La3IrPd2Sn3 (P-62m)

The starting structure is a calculated one from the Open Quantum Materials Database.

How was it computed?
Structure relaxed by r2SCAN in our DFT code. Also run on that structure: the hybrid HSE06 (our DFT code). Relaxed separately: PBEsol (our DFT code) and the machine-learned potential PET-OMat-S.

Computing times, on virtual CPUs of a shared AMD EPYC server
Method | k-points | One run
r2SCAN (our DFT code) | 5×5×8 | 72 s on 1 CPU
r2SCAN (VASP) | 5×5×8 | not given
PBEsol (our DFT code) | 5×5×8 | 42 s on 1 CPU
r2SCAN+SOC (our DFT code) | 5×5×8 | 93 s on 2 CPUs
HSE06 (our DFT code) | 5×5×8 | 1.7 min on 8 CPUs
PET-OMat-S | n/a | under 1 s on 1 CPU
One run is the wall time to compute the 9-atom cell from scratch, at fixed geometry with those k-points, plus any analysis of its bands, orbitals and charges, which differs between methods.

HSE06 tends to make a metal's bands too wide and its moments too large, so a GGA is often nearer to measurement. The density of states is a broadened average over interpolated bands, and can be 20% or more from the value at the Fermi level itself.

Where are the atoms?
data_La3IrPd2Sn3
_symmetry_space_group_name_H-M 'P-62m'
_symmetry_Int_Tables_number 189
_cell_length_a 7.668
_cell_length_b 7.668
_cell_length_c 4.194
_cell_angle_alpha 90
_cell_angle_beta 90
_cell_angle_gamma 120
loop_
_atom_site_label
_atom_site_fract_x
_atom_site_fract_y
_atom_site_fract_z
Pd1 0.3333 0.6667 0.5
Sn1 0 0.2441 0.5
La1 0 0.5892 0
Ir1 0 0 0

What does the calculation predict?
Property | Method and value
Formation energy (eV/atom) | r2SCAN gives −0.976, PBEsol gives −0.932, PET-OMat-S gives −0.912
Volume per atom (Å³) | r2SCAN gives 23.73, PBEsol gives 22.93, PET-OMat-S gives 23.99
Bulk modulus (GPa) | PBEsol gives 101, PET-OMat-S gives 86
Density of states at E_F (states/eV per atom) | r2SCAN gives 0.39, HSE06 gives 0.31, PBEsol gives 0.43
Shear modulus (GPa) | PBEsol gives 47, PET-OMat-S gives 38
Debye temperature from elasticity (K) | PBEsol gives 261, PET-OMat-S gives 235
Highest phonon at Γ (cm⁻¹) | PBEsol gives 173, PET-OMat-S gives 161

It has no band gap in r2SCAN. It has none in HSE06 either.

What is known of its stability?
At 0 K, PBEsol finds no imaginary vibration at the zone centre.